Computed properties of AuNbCGe (R3m)

This crystal was modelled from GaVCGe (R3m; itself made from SiGe by substitution) by replacing V by Nb, then replacing Ga by Au.

Structure relaxed by PBE in the program VASP. Relaxed separately: the machine-learned potential PET-MAD-S 1.6.

Computing times, on virtual CPUs of a shared server
Method | k-points | One run
PBE (VASP) | 13×13×13 | 3.8 min on 1 CPU
PET-MAD-S 1.6 | n/a | 1.1 s on 1 CPU
One run is the wall time to compute the 4-atom cell from scratch, at fixed geometry with those k-points, plus any analysis of its bands, orbitals and charges, which differs between methods.

A machine-learned potential finds that this structure, once disturbed, distorts and gains at least 42 meV per atom. The density of states is a broadened average over interpolated bands, and can be 20% or more from the value at the Fermi level itself. The formation energy's elemental references include diamond-cubic C. The Fermi velocity is from interpolated bands, which at times puts it 10 to 20% too low.

Property | PBE | PET-MAD-S 1.6
Formation energy (eV/atom) | 0.228 | 0.214
Volume per atom (Å³) | 17.93 | 17.84
Bulk modulus (GPa) | n/a | 123
Density of states at E_F (states/eV per atom) | 0.42 | n/a
Mean Fermi velocity (10⁵ m/s) | 5.1 | n/a

It has no band gap in PBE.

At 0 K, PET-MAD-S 1.6 finds no imaginary vibration in a supercell of 64 atoms. In PBE it is unstable against its elements.

The crystal is trigonal, R3m (No. 160, hexagonal axes), with a = 3.414 Å, c = 21.318 Å. Its sites are C 3a (0, 0, 0.8736); Nb 3a (0, 0, 0.5139); Au 3a (0, 0, 0.9747); Ge 3a (0, 0, 0.3878).